Crystal record: Y2RuInC (P4/mmm)

This crystal was modelled from Y2FeInC (P4/mmm) by replacing Fe by Ru.

How was it computed?
r2SCAN: meta-GGA DFT (our DFT code), gave the structure
HSE06: hybrid DFT (our DFT code), relaxed for itself
PBEsol: plane-wave DFT (our DFT code), relaxed for itself

Computing times, on virtual CPUs of a shared AMD EPYC server
Method | k-points | One run
r2SCAN (our DFT code) | 7×7×10 | 24 s on 1 CPU
r2SCAN (GPAW) | 7×7×10 | not given
PBEsol (our DFT code) | 7×7×10 | 21 s on 1 CPU
revTPSS (VASP) | 7×7×10 | not given
OFR2 (VASP) | 7×7×10 | not given
HSE06 (our DFT code) | 6×6×8 | 64 s on 2 CPUs
PBEsol+DMFT (w2dynamics) | 10×8×8 | not given
One run is the wall time to compute the 5-atom cell from scratch, at fixed geometry with those k-points, plus any analysis of its bands, orbitals and charges, which differs between methods. DMFT's k-points and times are for primitive cells, which can have fewer atoms, and one run covers its bands and all the iterations of its loop.

A machine-learned potential finds that this structure, once disturbed, distorts and gains at least 22 meV per atom. The formation energy's elemental references include diamond-cubic C. HSE06 tends to make a metal's bands too wide and its moments too large, so a GGA is often nearer to measurement. The density of states is a broadened average over interpolated bands, and can be 20% or more from the value at the Fermi level itself.

Where are the atoms?
The crystal is tetragonal (P4/mmm). Its primitive cell in fractional coordinates:
a, b, c = 5.015, 5.015, 3.936 Å; α, β, γ = 90°, 90°, 90°
C 0 0 0.5
Ru 0 0 0
Y 0 0.5 0.5
Y 0.5 0 0.5
In 0.5 0.5 0

What does the calculation predict?
Property | Method and value
Formation energy (eV/atom) | r2SCAN gives −0.569, HSE06 gives −0.551, PBEsol gives −0.473
Volume per atom (Å³) | r2SCAN gives 19.80, HSE06 gives 19.62, PBEsol gives 19.20
Bulk modulus (GPa) | r2SCAN gives 113, HSE06 gives 115, PBEsol gives 117
Density of states at E_F (states/eV per atom) | r2SCAN gives 0.51, HSE06 gives 0.43, PBEsol gives 0.54
Shear modulus (GPa) | r2SCAN gives 59, PBEsol gives 61
Debye temperature from elasticity (K) | r2SCAN gives 360, PBEsol gives 366

It has no band gap in r2SCAN, and the states at the Fermi level are mainly Y d and Ru d. It has none in HSE06 either. Dynamical mean-field theory (PBEsol+DMFT in w2dynamics; U = 4.7 eV and J = 0.62 eV on Ru d) describes the paramagnet at 600 K. Such results depend on U and J. The paramagnet is a Fermi liquid. It has a mass enhancement of 1.1 and no large unscreened d moment.

What is known of its stability?
At 0 K, PBEsol finds no imaginary vibration at the zone centre, though the machine-learned potential MACE-MPA-0 finds it unstable, with imaginary vibration at the zone centre (down to 37i cm⁻¹).